Tetragonal ZnAl3 from first principles

The starting structure is a calculated one from the Alexandria database (agm002134137).

Method
Structure relaxed by PBEsol in our DFT code. Relaxed separately: the machine-learned potential SevenNet-0.

Computing times, on virtual CPUs of a shared AMD EPYC server
Method | k-points | One run
PBEsol (our DFT code) | 13×13×13 | 25 s on 1 CPU
OFR2 (VASP) | 13×13×13 | not given
r2SCAN (our DFT code) | 13×13×13 | 17 s on 1 CPU
HSE06 (our DFT code) | 11×11×11 | 25 s on 6 CPUs
HSE12 (our DFT code) | 11×11×11 | 26 s on 6 CPUs
SevenNet-0 | n/a | under 1 s on 1 CPU
One run is the wall time to compute the 4-atom cell from scratch, at fixed geometry with those k-points, plus any analysis of its bands, orbitals and charges, which differs between methods.

The plasma energy is the unscreened one, from the bands' slopes on the Fermi surface, which was sampled on a fine grid of its own, and not on the k-mesh. It is not the plasmon's energy, which is shifted by transitions between bands. Among metals that have been measured, Drude fits to optical data mostly come within 10% of such values for simple and noble metals. They are up to about 40% lower for transition metals and their compounds, and lower still for strongly correlated ones. The mean over directions is a root mean square. The resistivity is only the part that phonons cause in a perfect, ordered crystal, by the Boltzmann equation with harmonic phonons and no thermal expansion. In tests, half of 74 compounds measured 1.1 to 2 times r2SCAN's value, or 1.2 to 2.1 times PBEsol's, in part from their defects. A quarter measured more, carbides often several times as much, and a few about a third less than was computed. The mean over directions is the inverse of the mean conductivity, and is near a polycrystal's value.

Structure
The crystal is tetragonal (I4/mmm). Its primitive cell in extended XYZ format, in Å:
4
Lattice="-1.9794 1.9794 4.0335 1.9794 -1.9794 4.0335 1.9794 1.9794 -4.0335" pbc="T T T"
Al 0 0 4.034
Al 0 1.979 2.017
Al 1.979 0 2.017
Zn 0 0 0

Properties
Property | PBEsol | SevenNet-0
Formation energy (eV/atom) | 0.023 | 0.016
Volume per atom (Å³) | 15.80 | 16.31
Resistivity from phonons at 300 K (mean over directions), in μΩ cm | 3.6 | n/a
Drude plasma energy (mean over directions), in eV | 11.78 | n/a

It has no band gap in PBEsol. It has none in HSE06 or HSE12 either. RPA@r2SCAN in the program VASP has no result, as it didn't converge within the allowed steps.

Stability
At 0 K, PBEsol finds no imaginary vibration in a supercell of 500 atoms. In PBEsol it is unstable against its elements.